Relaxed structures: Co3Ni

In Co3Ni, every Ni atom was replaced by Fe, Cu or Pd. Each began in the structure of Co3Ni, and the atoms and the lattice relaxed within its symmetry.

Co3Fe (Pmmn), spin-polarized, relaxed in PBEsol:
{"group": "Pmmn", "origin": 2, "cell": {"a": 4.033, "b": 4.905, "c": 4.283}, "sites": [["Co", "2a", 0.25, 0.25, 0.1688], ["Co", "4e", 0.25, 0.0009, 0.662], ["Fe", "2b", 0.25, 0.75, 0.1575]]}

Co3Pd (Pmmn), held on the lattice of Co3Ni, spin-polarized, relaxed in PBEsol:
{"group": "Pmmn", "origin": 2, "cell": {"a": 3.967, "b": 4.919, "c": 4.252}, "sites": [["Co", "2a", 0.25, 0.25, 0.1858], ["Co", "4e", 0.25, 0.5006, 0.6605], ["Pd", "2b", 0.25, 0.75, 0.16]]}
